Relaxed structures: Ba2GeSe2Te2

In Ba2GeSe2Te2, one Te atom in 8 (site 2 of 2) was replaced by I or Bi. All runs used one cell of 28 atoms, in which the atoms and the lattice relaxed.

Ba2GeSe2Te2 (P21/m), relaxed in PBEsol (GPAW):
{"group": "P2_1/m", "cell": {"a": 7.368, "b": 7.134, "c": 9.244, "beta": 108.41}, "sites": [["Ba", "2e", 0.2219, 0.75, 0.5563], ["Ba", "2e", 0.2247, 0.75, 0.0552], ["Ge", "2e", 0.2149, 0.25, 0.3028], ["Se", "4f", 0.0007, 0.5074, 0.2472], ["Te", "2e", 0.3878, 0.25, 0.5924], ["Te", "2e", 0.3896, 0.25, 0.1006]]}

I substituting for Te (site 2 of 2) in Ba2GeSe2Te2 (P21/m), 1 in 8, relaxed in PBEsol (GPAW):
28
Lattice="4.4134 0 8.7945 -7.3116 7.1553 -0.0065 -7.3116 -7.1553 -0.0065" pbc="T T T"
Ba -5.901 -1.775 0.442
Ba -5.901 5.353 0.442
Te -12.098 1.789 0.506
Te -4.814 1.789 0.82
Se -8.062 -0.038 2.212
Se -8.062 3.616 2.212
Se -7.966 -3.537 2.275
Se -0.654 -0.041 2.281
Ge -6.438 -5.366 2.564
Ge -6.621 1.789 2.694
Te -4.053 -1.829 3.536
Te -4.053 5.407 3.536
Ba -10.34 1.789 3.838
Ba -2.955 1.789 3.855
Ba 0.023 -1.86 4.92
Ba -7.288 -1.718 4.913
Te -6.207 1.789 5.257
I -6.21 -5.366 5.609
Ge -3.606 -1.797 6.087
Ge -3.606 5.374 6.087
Se -2.171 0.04 6.537
Se -2.171 3.538 6.537
Se -2.204 -3.649 6.566
Se -9.515 0.071 6.56
Te -5.393 -1.767 7.951
Te 1.919 -1.811 7.957
Ba -4.309 1.789 8.309
Ba -4.281 -5.366 8.437

Bi substituting for Te (site 2 of 2) in Ba2GeSe2Te2 (P21/m), 1 in 8, spin-polarized, relaxed in PBEsol (GPAW):
28
Lattice="4.4296 0 8.7874 -7.3494 7.1586 -0.0006 -7.3494 -7.1586 -0.0006" pbc="T T T"
Ba -5.848 -1.806 0.477
Ba -5.848 5.385 0.477
Te -4.72 1.79 0.849
Te -12.169 1.79 0.86
Se -8.081 -0.042 2.085
Se -8.081 3.621 2.085
Se -8.008 -3.524 2.252
Se -0.659 -0.055 2.252
Ge -6.647 1.79 2.56
Ge -6.58 -5.369 2.836
Te -4.083 -1.893 3.588
Te -4.083 5.472 3.588
Ba -10.281 1.79 3.877
Ba -2.875 1.79 3.899
Ba -0.044 -1.883 4.849
Ba -7.394 -1.697 4.848
Te -6.236 1.79 5.119
Bi -6.322 -5.369 5.505
Ge -3.624 -1.827 6.12
Ge -3.624 5.407 6.12
Se -2.172 -3.641 6.599
Se -2.227 0.03 6.597
Se -9.522 0.062 6.598
Se -2.227 3.549 6.597
Te -5.54 -1.968 7.844
Te 1.81 -1.612 7.844
Ba -4.477 1.79 8.244
Ba -4.207 -5.369 8.434
